Relaxed structures: Rb5AgAs2

In Rb5AgAs2, every Rb atom was replaced by Na, K or Cs. Each began in the structure of Rb5AgAs2, and the atoms and the lattice relaxed within its symmetry.

Rb5AgAs2 (R-3m), relaxed in PBEsol+D3(BJ) (GPAW):
{"group": "R-3m", "cell": {"a": 5.77, "c": 27.157}, "sites": [["Ag", "3b", 0, 0, 0.5], ["As", "6c", 0, 0, 0.4086], ["Rb", "3a", 0, 0, 0], ["Rb", "6c", 0, 0, 0.1326], ["Rb", "6c", 0, 0, 0.2821]]}

Rb5AgAs2 (R-3m), relaxed in WC (SIESTA):
{"group": "R-3m", "cell": {"a": 5.915, "c": 27.961}, "sites": [["Ag", "3b", 0, 0, 0.5], ["As", "6c", 0, 0, 0.4095], ["Rb", "3a", 0, 0, 0], ["Rb", "6c", 0, 0, 0.1326], ["Rb", "6c", 0, 0, 0.2826]]}

Na5AgAs2 (R-3m), relaxed in r2SCAN (VASP):
{"group": "R-3m", "cell": {"a": 5.011, "c": 25.829}, "sites": [["Ag", "3b", 0, 0, 0.5], ["As", "6c", 0, 0, 0.4034], ["Na", "3a", 0, 0, 0], ["Na", "6c", 0, 0, 0.1196], ["Na", "6c", 0, 0, 0.2834]]}

Na5AgAs2 (R-3m), relaxed in HSE06 (VASP):
{"group": "R-3m", "cell": {"a": 5.034, "c": 26.03}, "sites": [["Ag", "3b", 0, 0, 0.5], ["As", "6c", 0, 0, 0.4038], ["Na", "3a", 0, 0, 0], ["Na", "6c", 0, 0, 0.1185], ["Na", "6c", 0, 0, 0.2826]]}

K5AgAs2 (R-3m), relaxed in r2SCAN (VASP):
{"group": "R-3m", "cell": {"a": 5.709, "c": 27.455}, "sites": [["Ag", "3b", 0, 0, 0.5], ["As", "6c", 0, 0, 0.4084], ["K", "3a", 0, 0, 0], ["K", "6c", 0, 0, 0.1296], ["K", "6c", 0, 0, 0.2831]]}

K5AgAs2 (R-3m), relaxed in HSE06 (VASP):
{"group": "R-3m", "cell": {"a": 5.74, "c": 27.672}, "sites": [["Ag", "3b", 0, 0, 0.5], ["As", "6c", 0, 0, 0.4088], ["K", "3a", 0, 0, 0], ["K", "6c", 0, 0, 0.1284], ["K", "6c", 0, 0, 0.2829]]}

Cs5AgAs2 (R-3m), relaxed in PBEsol+D3(BJ) (GPAW):
{"group": "R-3m", "cell": {"a": 6.007, "c": 27.612}, "sites": [["Ag", "3b", 0, 0, 0.5], ["As", "6c", 0, 0, 0.41], ["Cs", "3a", 0, 0, 0], ["Cs", "6c", 0, 0, 0.1346], ["Cs", "6c", 0, 0, 0.2819]]}

Cs5AgAs2 (R-3m), relaxed in r2SCAN (VASP):
{"group": "R-3m", "cell": {"a": 6.267, "c": 28.803}, "sites": [["Ag", "3b", 0, 0, 0.5], ["As", "6c", 0, 0, 0.4123], ["Cs", "3a", 0, 0, 0], ["Cs", "6c", 0, 0, 0.1357], ["Cs", "6c", 0, 0, 0.283]]}

Cs5AgAs2 (R-3m), relaxed in HSE06 (VASP):
{"group": "R-3m", "cell": {"a": 6.292, "c": 29.04}, "sites": [["Ag", "3b", 0, 0, 0.5], ["As", "6c", 0, 0, 0.4125], ["Cs", "3a", 0, 0, 0], ["Cs", "6c", 0, 0, 0.1344], ["Cs", "6c", 0, 0, 0.2832]]}

Cs5AgAs2 (R-3m), relaxed in WC (SIESTA):
{"group": "R-3m", "cell": {"a": 6.121, "c": 28.374}, "sites": [["Ag", "3b", 0, 0, 0.5], ["As", "6c", 0, 0, 0.4107], ["Cs", "3a", 0, 0, 0], ["Cs", "6c", 0, 0, 0.1351], ["Cs", "6c", 0, 0, 0.2829]]}

K5AgAs2 (R-3m), held on the lattice of Rb5AgAs2, relaxed in PBEsol (VASP):
{"group": "R-3m", "cell": {"a": 5.922, "c": 27.869}, "sites": [["Ag", "3b", 0, 0, 0.5], ["As", "6c", 0, 0, 0.4097], ["K", "3a", 0, 0, 0], ["K", "6c", 0, 0, 0.13], ["K", "6c", 0, 0, 0.2828]]}

K5AgAs2 (R-3m), held on the lattice of Rb5AgAs2, relaxed in r2SCAN (VASP):
{"group": "R-3m", "cell": {"a": 5.979, "c": 28.154}, "sites": [["Ag", "3b", 0, 0, 0.5], ["As", "6c", 0, 0, 0.4098], ["K", "3a", 0, 0, 0], ["K", "6c", 0, 0, 0.1298], ["K", "6c", 0, 0, 0.2835]]}

K5AgAs2 (R-3m), held on the lattice of Rb5AgAs2, relaxed in HSE06 (VASP):
{"group": "R-3m", "cell": {"a": 6.01, "c": 28.387}, "sites": [["Ag", "3b", 0, 0, 0.5], ["As", "6c", 0, 0, 0.4102], ["K", "3a", 0, 0, 0], ["K", "6c", 0, 0, 0.1285], ["K", "6c", 0, 0, 0.2831]]}
